C4H8N12Se6 (P21/c)

C4H8N12Se6 was derived from C4H8N12O6 (P21/c) by replacing O by Se.

How was it computed?
We optimised the atoms and lattice with plane-wave rVV10 in our DFT code, keeping the symmetry. We then ran the hybrid HSE06+D3(BJ) (VASP) on the result.

Computing times, on virtual CPUs of a shared AMD EPYC server
Method | k-points | One run
rVV10 (our DFT code) | 5×4×4 | 2.6 min on 6 CPUs
r2SCAN+D3(BJ) (VASP) | 5×4×4 | not given
HSEsol+SOC (our DFT code) | 2×2×2 | 5.4 min on 16 CPUs
HSE06+D3(BJ) (VASP) | 2×2×2 | not given
One run is the wall time to compute the 60-atom cell from scratch, at fixed geometry with those k-points, plus any analysis of its bands, orbitals and charges, which differs between methods. Semilocal runs correct the energies, forces and stresses of HSEsol+SOC (our DFT code) and HSE06+D3(BJ) (VASP) for a coarse k-mesh, and a single run's time leaves them out.

An atom moved by 3.0 Å as the cell relaxed, so its bonds may not be those that it was built with. The cell's proportions changed by 40% as it relaxed. The formation energy's elemental references include diamond-cubic C. The HSE06+D3(BJ) k-mesh is coarse, which can put its gap about 0.1 eV off.

Where are the atoms?
The crystal is monoclinic, P21/c (No. 14), with a = 7.446 Å, b = 11.820 Å, c = 11.734 Å, β = 124.1°. Its sites are H 4e (0.677, 0.3289, 0.1997), 4e (0.388, 0.1273, 0.2124), 4e (0.255, 0.0511, 0.2714), 4e (0.409, 0.2832, 0.4234); C 4e (0.483, 0.3205, 0.3749), 4e (0.604, 0.4542, 0.2997); N 4e (0.527, 0.2689, 0.2947), 4e (0.599, 0.3527, 0.2471), 4e (0.321, 0.0514, 0.2151), 4e (0.525, 0.4363, 0.3798), 4e (0.480, 0.0214, 0.0425), 4e (0.010, 0.3312, 0.0912); Se 4e (0.092, 0.7290, 0.3339), 4e (0.048, 0.9971, 0.4052), 4e (0.077, 0.2124, 0.4649).

What does the calculation predict?
Property | Method and value
Band gap (eV) | rVV10 gives 0.03, HSE06+D3(BJ) gives 0.24
Formation energy (eV/atom) | rVV10 gives 0.258
Volume per atom (Å³) | rVV10 gives 14.26

The rVV10 gap is so narrow that the bands may be crossed or inverted. The machine-learned potential MACE-MPA-0+D3(BJ) has no result, as it relaxes the crystal to another structure.

What is known of its stability?
In rVV10 it is unstable against its elements.